Relaxed structures: SnGe3S2Se2

In SnGe3S2Se2, every Sn atom was replaced by Pt or Pb. Each began in the structure of SnGe3S2Se2, and the atoms and the lattice relaxed within its symmetry.

SnGe3S2Se2 (Imm2), unstable to distortion according to a learned potential, relaxed in rev-vdW-DF2 (VASP):
{"group": "Imm2", "cell": {"a": 5.643, "b": 5.675, "c": 11.406}, "sites": [["Ge", "2a", 0, 0, 0.481], ["Ge", "2a", 0, 0, 0.9923], ["Ge", "2b", 0, 0.5, 0.2498], ["S", "2a", 0, 0, 0.2659], ["S", "2b", 0, 0.5, 0.4971], ["Se", "2a", 0, 0, 0.7649], ["Se", "2b", 0, 0.5, 0.0139], ["Sn", "2b", 0, 0.5, 0.7352]]}
